Tetragonal TaIr2Ni from first principles

TaIr2Ni was modelled from TaRh2Ni (P4/mmm) by replacing Rh by Ir.

Method
r2SCAN: meta-GGA DFT (our DFT code), gave the structure
HSE06: hybrid DFT (our DFT code), relaxed for itself
PBEsol: plane-wave DFT (our DFT code), relaxed for itself

Computing times, on virtual CPUs of a shared AMD EPYC server
Method | k-points | One run
r2SCAN (our DFT code) | 10×10×11 | 32 s on 1 CPU
r2SCAN (VASP) | 10×10×11 | not given
PBEsol (our DFT code) | 10×10×11 | 20 s on 1 CPU
r2SCAN+SOC (VASP) | 10×10×11 | not given
r2SCAN (our DFT code, second run) | 10×10×11 | 18 s on 1 CPU
r2SCAN-L (VASP) | 10×10×11 | not given
HSE06 (our DFT code) | 8×8×9 | 31 s on 4 CPUs
HSE12s (our DFT code) | 8×8×9 | 31 s on 4 CPUs
RPA@r2SCAN (VASP) | n/a | not given
One run is the wall time to compute the 4-atom cell from scratch, at fixed geometry with those k-points, plus any analysis of its bands, orbitals and charges, which differs between methods. The RPA's time for a cell covers about twenty starts of its program, on the primitive cell and several k-meshes, which count as one run.

The properties listed below are for a state with no moment on Ni. HSE06 tends to make a metal's bands too wide and its moments too large, so a GGA is often nearer to measurement. The density of states is a broadened average over interpolated bands, and can be 20% or more from the value at the Fermi level itself.

Structure
The crystal is tetragonal (P4/mmm). Its primitive cell in JSON:
{"lattice_angstrom": [[3.8921, 0.0, 0.0], [0.0, 3.8921, 0.0], [0.0, 0.0, 3.7036]], "species": ["Ni", "Ir", "Ir", "Ta"], "fractional": [[0.5, 0.5, 0.0], [0.0, 0.5, 0.5], [0.5, 0.0, 0.5], [0.0, 0.0, 0.0]]}

Properties
Formation energy (eV/atom): r2SCAN gives −0.572, HSE06 gives −0.613, PBEsol gives −0.543
Volume per atom (Å³): r2SCAN gives 14.03, HSE06 gives 13.91, PBEsol gives 13.87
Bulk modulus (GPa): HSE06 gives 315, PBEsol gives 313
Density of states at E_F (states/eV per atom): r2SCAN gives 0.77, HSE06 gives 0.63, PBEsol gives 0.78
Shear modulus (GPa): HSE06 gives 154, PBEsol gives 159
Debye temperature from elasticity (K): HSE06 gives 397, PBEsol gives 403

It has no band gap in r2SCAN, and the states at the Fermi level are mainly Ir d and Ni d. It has none in HSE06 or HSE12s either.

Stability
At 0 K, r2SCAN finds no imaginary vibration at the zone centre. The RPA's numerical error is about 5 meV per atom in a crystal with a clear gap and 15 in one without, or at times three times that, so it doesn't resolve smaller differences. Its formation energies count from magnetic elements whose own energies can be 0.1 to 0.2 eV per atom off. In RPA@r2SCAN (VASP), at the r2SCAN geometry, this crystal's formation energy from the elements is −0.564 eV/atom.